Relaxed structures: BaTeSe2

In BaTeSe2, one Ba atom in 8 was replaced by K, Rb or Y. All runs used one cell of 32 atoms, in which the atoms and the lattice relaxed.

K substituting for Ba in BaTeSe2 (P4mm), 1 in 8, relaxed in r2SCAN:
{"group": "I4mm", "cell": {"a": 10.797, "c": 17.399}, "sites": [["Ba", "2a", 0, 0, 0.2467], ["Ba", "2a", 0, 0, 0.4997], ["Ba", "2a", 0, 0, 0.7534], ["Ba", "4b", 0, 0.5, 0.2492], ["Ba", "4b", 0, 0.5, 0.4998], ["K", "2a", 0, 0, 0.0012], ["Se", "8d", 0, 0.2483, 0.3747], ["Se", "8d", 0, 0.2489, 0.624], ["Se", "8d", 0, 0.2522, 0.1252], ["Se", "8d", 0, 0.2544, 0.8713], ["Te", "8c", 0.2478, 0.2478, 0.9132], ["Te", "8c", 0.2495, 0.2495, 0.1642]]}

K substituting for Ba in BaTeSe2 (P4mm), 1 in 8, relaxed in PBEsol:
{"group": "I4mm", "cell": {"a": 10.67, "c": 16.967}, "sites": [["Ba", "2a", 0, 0, 0.2404], ["Ba", "2a", 0, 0, 0.4944], ["Ba", "2a", 0, 0, 0.7477], ["Ba", "4b", 0, 0.5, 0.245], ["Ba", "4b", 0, 0.5, 0.4944], ["K", "2a", 0, 0, 0.9929], ["Se", "8d", 0, 0.2481, 0.6193], ["Se", "8d", 0, 0.2488, 0.3698], ["Se", "8d", 0, 0.2522, 0.8685], ["Se", "8d", 0, 0.2548, 0.1222], ["Te", "8c", 0.2483, 0.2483, 0.0776], ["Te", "8c", 0.2497, 0.2497, 0.8265]]}

K substituting for Ba in BaTeSe2 (P4mm), 1 in 8, relaxed in HSE06:
{"group": "I4mm", "cell": {"a": 10.744, "c": 17.474}, "sites": [["Ba", "2a", 0, 0, 0.2478], ["Ba", "2a", 0, 0, 0.5001], ["Ba", "2a", 0, 0, 0.7536], ["Ba", "4b", 0, 0.5, 0.0005], ["Ba", "4b", 0, 0.5, 0.2498], ["K", "2a", 0, 0, 0.0026], ["Se", "8d", 0, 0.2481, 0.3752], ["Se", "8d", 0, 0.2486, 0.6242], ["Se", "8d", 0, 0.2528, 0.1262], ["Se", "8d", 0, 0.2548, 0.8711], ["Te", "8c", 0.2475, 0.2475, 0.9116], ["Te", "8c", 0.2498, 0.2498, 0.163]]}

K substituting for Ba in BaTeSe2 (P4mm), 1 in 8, relaxed in HSEsol:
{"group": "I4mm", "cell": {"a": 10.64, "c": 17.098}, "sites": [["Ba", "2a", 0, 0, 0.2468], ["Ba", "2a", 0, 0, 0.4999], ["Ba", "2a", 0, 0, 0.7535], ["Ba", "4b", 0, 0.5, 0], ["Ba", "4b", 0, 0.5, 0.2493], ["K", "2a", 0, 0, 0.0016], ["Se", "8d", 0, 0.2481, 0.3745], ["Se", "8d", 0, 0.2488, 0.6241], ["Se", "8d", 0, 0.2523, 0.1253], ["Se", "8d", 0, 0.2545, 0.8714], ["Te", "8c", 0.2479, 0.2479, 0.9129], ["Te", "8c", 0.2495, 0.2495, 0.1641]]}

Rb substituting for Ba in BaTeSe2 (P4mm), 1 in 8, relaxed in r2SCAN:
{"group": "I4mm", "cell": {"a": 10.805, "c": 17.48}, "sites": [["Ba", "2a", 0, 0, 0.2476], ["Ba", "2a", 0, 0, 0.4992], ["Ba", "2a", 0, 0, 0.7525], ["Ba", "4b", 0, 0.5, 0.2492], ["Ba", "4b", 0, 0.5, 0.4998], ["Rb", "2a", 0, 0, 0.0012], ["Se", "8d", 0, 0.2483, 0.3753], ["Se", "8d", 0, 0.2484, 0.6233], ["Se", "8d", 0, 0.2544, 0.1276], ["Se", "8d", 0, 0.2556, 0.8697], ["Te", "8c", 0.2474, 0.2474, 0.9123], ["Te", "8c", 0.2494, 0.2494, 0.6646]]}

Rb substituting for Ba in BaTeSe2 (P4mm), 1 in 8, relaxed in PBEsol:
{"group": "I4mm", "cell": {"a": 10.678, "c": 17.043}, "sites": [["Ba", "2a", 0, 0, 0.2463], ["Ba", "2a", 0, 0, 0.4984], ["Ba", "2a", 0, 0, 0.7519], ["Ba", "4b", 0, 0.5, 0.2482], ["Ba", "4b", 0, 0.5, 0.4987], ["Rb", "2a", 0, 0, 0.0003], ["Se", "8d", 0, 0.2482, 0.3743], ["Se", "8d", 0, 0.2484, 0.6227], ["Se", "8d", 0, 0.2543, 0.1268], ["Se", "8d", 0, 0.2559, 0.8694], ["Te", "8c", 0.2479, 0.2479, 0.9145], ["Te", "8c", 0.2494, 0.2494, 0.667]]}

Rb substituting for Ba in BaTeSe2 (P4mm), 1 in 8, relaxed in HSE06:
{"group": "I4mm", "cell": {"a": 10.752, "c": 17.56}, "sites": [["Ba", "2a", 0, 0, 0.2487], ["Ba", "2a", 0, 0, 0.4995], ["Ba", "2a", 0, 0, 0.7526], ["Ba", "4b", 0, 0.5, 0.0005], ["Ba", "4b", 0, 0.5, 0.2499], ["Rb", "2a", 0, 0, 0.0026], ["Se", "8d", 0, 0.2481, 0.6233], ["Se", "8d", 0, 0.2482, 0.3759], ["Se", "8d", 0, 0.255, 0.1286], ["Se", "8d", 0, 0.2557, 0.8695], ["Te", "8c", 0.2471, 0.2471, 0.9107], ["Te", "8c", 0.249, 0.249, 0.6634]]}

Rb substituting for Ba in BaTeSe2 (P4mm), 1 in 8, relaxed in HSEsol:
{"group": "I4mm", "cell": {"a": 10.647, "c": 17.175}, "sites": [["Ba", "2a", 0, 0, 0.2405], ["Ba", "2a", 0, 0, 0.4936], ["Ba", "2a", 0, 0, 0.7452], ["Ba", "4b", 0, 0.5, 0.2436], ["Ba", "4b", 0, 0.5, 0.493], ["Rb", "2a", 0, 0, 0.9915], ["Se", "8d", 0, 0.2482, 0.618], ["Se", "8d", 0, 0.2483, 0.3698], ["Se", "8d", 0, 0.2544, 0.8656], ["Se", "8d", 0, 0.2554, 0.1233], ["Te", "8c", 0.2475, 0.2475, 0.0811], ["Te", "8c", 0.2494, 0.2494, 0.3287]]}

Y substituting for Ba in BaTeSe2 (P4mm), 1 in 8, relaxed in r2SCAN:
{"group": "I4mm", "cell": {"a": 10.835, "c": 17.131}, "sites": [["Ba", "2a", 0, 0, 0.2417], ["Ba", "2a", 0, 0, 0.4909], ["Ba", "2a", 0, 0, 0.7481], ["Ba", "4b", 0, 0.5, 0.243], ["Ba", "4b", 0, 0.5, 0.4916], ["Se", "8d", 0, 0.2327, 0.103], ["Se", "8d", 0, 0.236, 0.8814], ["Se", "8d", 0, 0.2535, 0.6237], ["Se", "8d", 0, 0.2542, 0.3638], ["Te", "8c", 0.244, 0.244, 0.8345], ["Te", "8c", 0.2456, 0.2456, 0.5782], ["Y", "2a", 0, 0, 0.0014]]}

Y substituting for Ba in BaTeSe2 (P4mm), 1 in 8, relaxed in PBEsol:
{"group": "I4mm", "cell": {"a": 10.697, "c": 16.691}, "sites": [["Ba", "2a", 0, 0, 0.2562], ["Ba", "2a", 0, 0, 0.5062], ["Ba", "2a", 0, 0, 0.7619], ["Ba", "4b", 0, 0.5, 0.0065], ["Ba", "4b", 0, 0.5, 0.257], ["Se", "8d", 0, 0.2338, 0.1189], ["Se", "8d", 0, 0.2354, 0.8963], ["Se", "8d", 0, 0.2527, 0.6378], ["Se", "8d", 0, 0.2539, 0.3788], ["Te", "8c", 0.2445, 0.2445, 0.8457], ["Te", "8c", 0.2462, 0.2462, 0.5891], ["Y", "2a", 0, 0, 0.0132]]}

Y substituting for Ba in BaTeSe2 (P4mm), 1 in 8, relaxed in HSE06:
{"group": "I4mm", "cell": {"a": 10.788, "c": 17.179}, "sites": [["Ba", "2a", 0, 0, 0.2407], ["Ba", "2a", 0, 0, 0.4898], ["Ba", "2a", 0, 0, 0.7481], ["Ba", "4b", 0, 0.5, 0.2423], ["Ba", "4b", 0, 0.5, 0.4909], ["Se", "8d", 0, 0.2326, 0.102], ["Se", "8d", 0, 0.2355, 0.8818], ["Se", "8d", 0, 0.2535, 0.6233], ["Se", "8d", 0, 0.2546, 0.3629], ["Te", "8c", 0.2435, 0.2435, 0.8363], ["Te", "8c", 0.2456, 0.2456, 0.5795], ["Y", "2a", 0, 0, 0.0015]]}

Y substituting for Ba in BaTeSe2 (P4mm), 1 in 8, relaxed in HSEsol:
{"group": "I4mm", "cell": {"a": 10.679, "c": 16.82}, "sites": [["Ba", "2a", 0, 0, 0.2457], ["Ba", "2a", 0, 0, 0.5023], ["Ba", "2a", 0, 0, 0.7518], ["Ba", "4b", 0, 0.5, 0.0016], ["Ba", "4b", 0, 0.5, 0.251], ["Se", "8d", 0, 0.234, 0.8893], ["Se", "8d", 0, 0.2356, 0.1112], ["Se", "8d", 0, 0.2528, 0.3699], ["Se", "8d", 0, 0.2543, 0.6293], ["Te", "8c", 0.2441, 0.2441, 0.1583], ["Te", "8c", 0.246, 0.246, 0.4149], ["Y", "2a", 0, 0, 0.9932]]}
